Relaxed structures: Sn2Si4C3Ge3

Biaxial strain was applied to Sn2Si4C3Ge3 in the (0001) plane. Positive strain is tensile. Indices refer to the conventional cell of the ordered crystal (P3m1). The atoms and the rest of the lattice relaxed, so that the only stress is the imposed one.

Sn2Si4C3Ge3 (P3m1), unstable to distortion according to a learned potential, relaxed in rev-vdW-DF2 (Quantum ESPRESSO):
{"group": "P3m1", "cell": {"a": 3.386, "c": 21.132}, "sites": [["C", "1a", 0, 0, 0.3131], ["C", "1b", "1/3", "2/3", 0.0544], ["C", "1c", "2/3", "1/3", 0.1991], ["Ge", "1a", 0, 0, 0.9161], ["Ge", "1b", "1/3", "2/3", 0.5707], ["Ge", "1c", "2/3", "1/3", 0.7477], ["Si", "1a", 0, 0, 0.03], ["Si", "1b", "1/3", "2/3", 0.6863], ["Si", "1c", "2/3", "1/3", 0.2891], ["Si", "1c", "2/3", "1/3", 0.8599], ["Sn", "1a", 0, 0, 0.4221], ["Sn", "1b", "1/3", "2/3", 0.1616]]}

Sn2Si4C3Ge3 (P3m1), +1.2% biaxial strain in the (0001) plane, relaxed in rev-vdW-DF2 (Quantum ESPRESSO) (doubtful):
{"group": "P3m1", "cell": {"a": 3.427, "c": 21.044}, "sites": [["C", "1a", 0, 0, 0.3127], ["C", "1b", "1/3", "2/3", 0.0539], ["C", "1c", "2/3", "1/3", 0.1981], ["Ge", "1a", 0, 0, 0.9151], ["Ge", "1b", "1/3", "2/3", 0.572], ["Ge", "1c", "2/3", "1/3", 0.7481], ["Si", "1a", 0, 0, 0.0292], ["Si", "1b", "1/3", "2/3", 0.6885], ["Si", "1c", "2/3", "1/3", 0.2885], ["Si", "1c", "2/3", "1/3", 0.8607], ["Sn", "1a", 0, 0, 0.4219], ["Sn", "1b", "1/3", "2/3", 0.1613]]}

Sn2Si4C3Ge3 (P3m1), +2.4% biaxial strain in the (0001) plane, relaxed in rev-vdW-DF2 (Quantum ESPRESSO) (doubtful):
{"group": "P3m1", "cell": {"a": 3.468, "c": 20.98}, "sites": [["C", "1a", 0, 0, 0.3122], ["C", "1b", "1/3", "2/3", 0.0536], ["C", "1c", "2/3", "1/3", 0.1974], ["Ge", "1a", 0, 0, 0.9145], ["Ge", "1b", "1/3", "2/3", 0.573], ["Ge", "1c", "2/3", "1/3", 0.7483], ["Si", "1a", 0, 0, 0.0288], ["Si", "1b", "1/3", "2/3", 0.6901], ["Si", "1c", "2/3", "1/3", 0.2879], ["Si", "1c", "2/3", "1/3", 0.8614], ["Sn", "1a", 0, 0, 0.4216], ["Sn", "1b", "1/3", "2/3", 0.1612]]}

Sn2Si4C3Ge3 (P3m1), +3.6% biaxial strain in the (0001) plane, relaxed in rev-vdW-DF2 (Quantum ESPRESSO) (doubtful):
{"group": "P3m1", "cell": {"a": 3.509, "c": 20.91}, "sites": [["C", "1a", 0, 0, 0.312], ["C", "1b", "1/3", "2/3", 0.0536], ["C", "1c", "2/3", "1/3", 0.1969], ["Ge", "1a", 0, 0, 0.914], ["Ge", "1b", "1/3", "2/3", 0.5731], ["Ge", "1c", "2/3", "1/3", 0.7481], ["Si", "1a", 0, 0, 0.0287], ["Si", "1b", "1/3", "2/3", 0.6908], ["Si", "1c", "2/3", "1/3", 0.2878], ["Si", "1c", "2/3", "1/3", 0.8619], ["Sn", "1a", 0, 0, 0.4217], ["Sn", "1b", "1/3", "2/3", 0.1614]]}

Sn2Si4C3Ge3 (P3m1), +3.6% biaxial strain in the (0001) plane, other dimensions held, relaxed in rev-vdW-DF2 (Quantum ESPRESSO) (doubtful):
{"group": "P3m1", "cell": {"a": 3.509, "c": 21.13}, "sites": [["C", "1a", 0, 0, 0.31], ["C", "1b", "1/3", "2/3", 0.0534], ["C", "1c", "2/3", "1/3", 0.1956], ["Ge", "1a", 0, 0, 0.9148], ["Ge", "1b", "1/3", "2/3", 0.5766], ["Ge", "1c", "2/3", "1/3", 0.7501], ["Si", "1a", 0, 0, 0.0287], ["Si", "1b", "1/3", "2/3", 0.6932], ["Si", "1c", "2/3", "1/3", 0.2857], ["Si", "1c", "2/3", "1/3", 0.863], ["Sn", "1a", 0, 0, 0.4186], ["Sn", "1b", "1/3", "2/3", 0.1604]]}
